Relaxed structures: NbSn3S6Se2

In NbSn3S6Se2, one Se atom in 6 was replaced by Br or I. All runs used one cell of 36 atoms, in which the atoms and the lattice relaxed.

NbSn3S6Se2 (P-3m1), relaxed in PBE+D3(BJ) (VASP):
{"group": "P-3m1", "cell": {"a": 3.628, "c": 23.358}, "sites": [["Nb", "1b", 0, 0, 0.5], ["S", "2d", "1/3", "2/3", 0.3238], ["S", "2d", "1/3", "2/3", 0.5606], ["S", "2d", "1/3", "2/3", 0.804], ["Se", "2d", "1/3", "2/3", 0.0712], ["Sn", "1a", 0, 0, 0], ["Sn", "2c", 0, 0, 0.26]]}

Br substituting for Se in NbSn3S6Se2 (P-3m1), 1 in 6, relaxed in PBE+D3(BJ) (VASP):
{"group": "P31m", "cell": {"a": 6.289, "c": 23.499}, "sites": [["Br", "1a", 0, 0, 0.0761], ["Nb", "3c", 0, 0.3336, 0.5005], ["S", "1a", 0, 0, 0.3258], ["S", "1a", 0, 0, 0.5607], ["S", "1a", 0, 0, 0.8022], ["S", "2b", "1/3", "2/3", 0.3259], ["S", "2b", "1/3", "2/3", 0.5608], ["S", "2b", "1/3", "2/3", 0.8026], ["S", "3c", 0, 0.6661, 0.1987], ["S", "3c", 0, 0.6666, 0.6752], ["S", "3c", 0, 0.6667, 0.4403], ["Se", "2b", "1/3", "2/3", 0.0702], ["Se", "3c", 0, 0.6741, 0.9266], ["Sn", "3c", 0, 0.3334, 0.2626], ["Sn", "3c", 0, 0.3334, 0.7385], ["Sn", "3c", 0, 0.3454, 0.9964]]}

I substituting for Se in NbSn3S6Se2 (P-3m1), 1 in 6, relaxed in PBE+D3(BJ) (VASP):
{"group": "P31m", "cell": {"a": 6.301, "c": 23.703}, "sites": [["I", "1a", 0, 0, 0.0822], ["Nb", "3c", 0, 0.3324, 0.5015], ["S", "1a", 0, 0, 0.3284], ["S", "1a", 0, 0, 0.5613], ["S", "1a", 0, 0, 0.8002], ["S", "2b", "1/3", "2/3", 0.3287], ["S", "2b", "1/3", "2/3", 0.561], ["S", "2b", "1/3", "2/3", 0.8005], ["S", "3c", 0, 0.6648, 0.2027], ["S", "3c", 0, 0.6665, 0.6745], ["S", "3c", 0, 0.6666, 0.4419], ["Se", "2b", "1/3", "2/3", 0.0649], ["Se", "3c", 0, 0.6729, 0.9232], ["Sn", "3c", 0, 0.3334, 0.2661], ["Sn", "3c", 0, 0.3334, 0.7371], ["Sn", "3c", 0, 0.3446, 0.9923]]}
